Relaxed structures: Si3N4

A uniaxial stress strained Si3N4 along [1-100]. Positive strain is tensile. The atoms and the rest of the lattice relaxed, so that the only stress is the imposed one.

Si3N4 (P63/m), relaxed in PBEsol+D3(BJ) (VASP):
{"group": "P6_3/m", "cell": {"a": 7.593, "c": 2.9}, "sites": [["N", "2d", "1/3", "2/3", 0.75], ["N", "6h", 0.0289, 0.3298, 0.25], ["Si", "6h", 0.1732, 0.4064, 0.75]]}

Si3N4 (P63/m), relaxed in vdW-DF-cx (SIESTA):
{"group": "P6_3/m", "cell": {"a": 7.661, "c": 2.926}, "sites": [["N", "2d", "1/3", "2/3", 0.75], ["N", "6h", 0.0277, 0.3302, 0.25], ["Si", "6h", 0.1719, 0.4065, 0.75]]}

Si3N4 (P63/m), -1% uniaxial strain along [1-100], relaxed in PBE (our DFT code):
{"group": "P2_1/m", "cell": {"a": 7.614, "b": 2.93, "c": 7.615, "beta": 119.29}, "sites": [["N", "2e", 0.03, 0.25, 0.7029], ["N", "2e", 0.3011, 0.25, 0.3319], ["N", "2e", 0.3307, 0.75, 0.0316], ["N", "2e", 0.3325, 0.75, 0.6673], ["Si", "2e", 0.1737, 0.75, 0.7708], ["Si", "2e", 0.2322, 0.75, 0.4071], ["Si", "2e", 0.4078, 0.25, 0.1752]]}

Si3N4 (P63/m), -1% uniaxial strain along [1-100], relaxed in PBEsol+D3(BJ) (VASP):
{"group": "P2_1/m", "cell": {"a": 7.545, "b": 2.903, "c": 7.545, "beta": 119.28}, "sites": [["N", "2e", 0.028, 0.25, 0.7015], ["N", "2e", 0.3031, 0.25, 0.3319], ["N", "2e", 0.3305, 0.75, 0.0297], ["N", "2e", 0.3323, 0.75, 0.6673], ["Si", "2e", 0.1718, 0.75, 0.7689], ["Si", "2e", 0.2344, 0.75, 0.4074], ["Si", "2e", 0.4083, 0.25, 0.1734]]}

Si3N4 (P63/m), -1% uniaxial strain along [1-100], relaxed in r2SCAN (our DFT code):
{"group": "P2_1/m", "cell": {"a": 7.557, "b": 2.909, "c": 7.557, "beta": 119.29}, "sites": [["N", "2e", 0.0304, 0.25, 0.703], ["N", "2e", 0.301, 0.25, 0.3323], ["N", "2e", 0.3309, 0.75, 0.032], ["N", "2e", 0.3325, 0.75, 0.6673], ["Si", "2e", 0.1741, 0.75, 0.7713], ["Si", "2e", 0.2317, 0.75, 0.4071], ["Si", "2e", 0.4077, 0.25, 0.1757]]}

Si3N4 (P63/m), -2% uniaxial strain along [1-100], relaxed in PBE (our DFT code):
{"group": "P2_1/m", "cell": {"a": 7.565, "b": 2.934, "c": 7.566, "beta": 118.57}, "sites": [["N", "2e", 0.0291, 0.25, 0.7052], ["N", "2e", 0.3031, 0.25, 0.334], ["N", "2e", 0.3314, 0.75, 0.0324], ["N", "2e", 0.3316, 0.75, 0.6679], ["Si", "2e", 0.1724, 0.75, 0.7728], ["Si", "2e", 0.2332, 0.75, 0.4081], ["Si", "2e", 0.4095, 0.25, 0.1754]]}

Si3N4 (P63/m), -2% uniaxial strain along [1-100], relaxed in PBEsol+D3(BJ) (VASP):
{"group": "P2_1/m", "cell": {"a": 7.496, "b": 2.907, "c": 7.498, "beta": 118.55}, "sites": [["N", "2e", 0.027, 0.25, 0.7041], ["N", "2e", 0.3054, 0.25, 0.3341], ["N", "2e", 0.3312, 0.75, 0.6679], ["N", "2e", 0.3313, 0.75, 0.0307], ["Si", "2e", 0.1703, 0.75, 0.7711], ["Si", "2e", 0.2356, 0.75, 0.4085], ["Si", "2e", 0.4103, 0.25, 0.1737]]}

Si3N4 (P63/m), -2% uniaxial strain along [1-100], relaxed in r2SCAN (our DFT code):
{"group": "P2_1/m", "cell": {"a": 7.507, "b": 2.913, "c": 7.509, "beta": 118.57}, "sites": [["N", "2e", 0.0295, 0.25, 0.7053], ["N", "2e", 0.303, 0.25, 0.3345], ["N", "2e", 0.3315, 0.75, 0.0329], ["N", "2e", 0.3317, 0.75, 0.668], ["Si", "2e", 0.1728, 0.75, 0.7733], ["Si", "2e", 0.2328, 0.75, 0.4082], ["Si", "2e", 0.4094, 0.25, 0.1759]]}

Si3N4 (P63/m), -3% uniaxial strain along [1-100], relaxed in PBE (our DFT code):
{"group": "P2_1/m", "cell": {"a": 7.515, "b": 2.938, "c": 7.519, "beta": 117.84}, "sites": [["N", "2e", 0.0282, 0.25, 0.7078], ["N", "2e", 0.3052, 0.25, 0.3361], ["N", "2e", 0.3306, 0.75, 0.6685], ["N", "2e", 0.3321, 0.75, 0.0333], ["Si", "2e", 0.171, 0.75, 0.775], ["Si", "2e", 0.2343, 0.75, 0.409], ["Si", "2e", 0.4113, 0.25, 0.1757]]}

Si3N4 (P63/m), -3% uniaxial strain along [1-100], relaxed in PBEsol+D3(BJ) (VASP):
{"group": "P2_1/m", "cell": {"a": 7.447, "b": 2.911, "c": 7.451, "beta": 117.8}, "sites": [["N", "2e", 0.026, 0.25, 0.707], ["N", "2e", 0.3078, 0.25, 0.3365], ["N", "2e", 0.3299, 0.75, 0.6685], ["N", "2e", 0.3322, 0.75, 0.0317], ["Si", "2e", 0.1687, 0.75, 0.7736], ["Si", "2e", 0.2368, 0.75, 0.4095], ["Si", "2e", 0.4124, 0.25, 0.174]]}

Si3N4 (P63/m), -3% uniaxial strain along [1-100], relaxed in r2SCAN (our DFT code):
{"group": "P2_1/m", "cell": {"a": 7.458, "b": 2.917, "c": 7.462, "beta": 117.84}, "sites": [["N", "2e", 0.0286, 0.25, 0.7078], ["N", "2e", 0.3051, 0.25, 0.3367], ["N", "2e", 0.3307, 0.75, 0.6687], ["N", "2e", 0.3321, 0.75, 0.0338], ["Si", "2e", 0.1714, 0.75, 0.7755], ["Si", "2e", 0.2338, 0.75, 0.4092], ["Si", "2e", 0.4111, 0.25, 0.1762]]}

Si3N4 (P63/m), -3% uniaxial strain along [1-100], relaxed in vdW-DF-cx (SIESTA):
{"group": "P2_1/m", "cell": {"a": 7.514, "b": 2.936, "c": 7.518, "beta": 117.8}, "sites": [["N", "2e", 0.0249, 0.25, 0.7054], ["N", "2e", 0.3095, 0.25, 0.3373], ["N", "2e", 0.3301, 0.75, 0.6688], ["N", "2e", 0.3322, 0.75, 0.0307], ["Si", "2e", 0.1676, 0.75, 0.7724], ["Si", "2e", 0.2381, 0.75, 0.41], ["Si", "2e", 0.4122, 0.25, 0.1731]]}

Si3N4 (P63/m), -3% uniaxial strain along [1-100], other dimensions held, relaxed in PBE (our DFT code):
{"group": "P2_1/m", "cell": {"a": 7.492, "b": 2.926, "c": 7.492, "beta": 118.48}, "sites": [["N", "2e", 0.032, 0.25, 0.3314], ["N", "2e", 0.2944, 0.25, 0.972], ["N", "2e", 0.3321, 0.75, 0.669], ["N", "2e", 0.3344, 0.75, 0.3045], ["Si", "2e", 0.1742, 0.75, 0.4101], ["Si", "2e", 0.2278, 0.75, 0.8294], ["Si", "2e", 0.4081, 0.25, 0.2348]]}

Si3N4 (P63/m), -3% uniaxial strain along [1-100], other dimensions held, relaxed in PBEsol+D3(BJ) (VASP):
{"group": "P2_1/m", "cell": {"a": 7.423, "b": 2.9, "c": 7.423, "beta": 118.48}, "sites": [["N", "2e", 0.0301, 0.25, 0.3314], ["N", "2e", 0.2955, 0.25, 0.9743], ["N", "2e", 0.3321, 0.75, 0.6696], ["N", "2e", 0.3345, 0.75, 0.3071], ["Si", "2e", 0.1723, 0.75, 0.4109], ["Si", "2e", 0.2297, 0.75, 0.8318], ["Si", "2e", 0.4084, 0.25, 0.2375]]}

Si3N4 (P63/m), -3% uniaxial strain along [1-100], other dimensions held, relaxed in r2SCAN (our DFT code):
{"group": "P2_1/m", "cell": {"a": 7.435, "b": 2.906, "c": 7.435, "beta": 118.48}, "sites": [["N", "2e", 0.0325, 0.25, 0.3316], ["N", "2e", 0.2943, 0.25, 0.9715], ["N", "2e", 0.332, 0.75, 0.6689], ["N", "2e", 0.3349, 0.75, 0.3043], ["Si", "2e", 0.1748, 0.75, 0.4099], ["Si", "2e", 0.2272, 0.75, 0.829], ["Si", "2e", 0.4081, 0.25, 0.2343]]}
